Relaxed structures: WMo3

In WMo3, every W atom was replaced by Ag or Ta. Each began in the structure of WMo3, and the atoms and the lattice relaxed within its symmetry.

WMo3 (P4/mmm), relaxed in r2SCAN:
{"group": "P4/mmm", "cell": {"a": 3.154, "c": 6.31}, "sites": [["Mo", "1d", 0.5, 0.5, 0.5], ["Mo", "2g", 0, 0, 0.2505], ["W", "1c", 0.5, 0.5, 0]]}

AgMo3 (P4/mmm), unstable to distortion according to a learned potential, relaxed in r2SCAN:
{"group": "P4/mmm", "cell": {"a": 3.304, "c": 5.904}, "sites": [["Ag", "1c", 0.5, 0.5, 0], ["Mo", "1d", 0.5, 0.5, 0.5], ["Mo", "2g", 0, 0, 0.2743]]}

TaMo3 (P4/mmm), held on the lattice of WMo3, relaxed in r2SCAN:
{"group": "P4/mmm", "cell": {"a": 3.154, "c": 6.31}, "sites": [["Mo", "1d", 0.5, 0.5, 0.5], ["Mo", "2g", 0, 0, 0.2556], ["Ta", "1c", 0.5, 0.5, 0]]}
